Relaxed structures: TiO2

In TiO2, every Ti atom was replaced by Ge, Zr or Hf. Each began in the structure of TiO2, and the atoms and the lattice relaxed within its symmetry.

GeO2 (I41/amd), held on the lattice of TiO2, relaxed in PBEsol (VASP):
{"group": "I4_1/amd", "origin": 2, "cell": {"a": 3.773, "c": 9.564}, "sites": [["Ge", "4a", 0, 0.25, 0.875], ["O", "8e", 0, 0.25, 0.076]]}
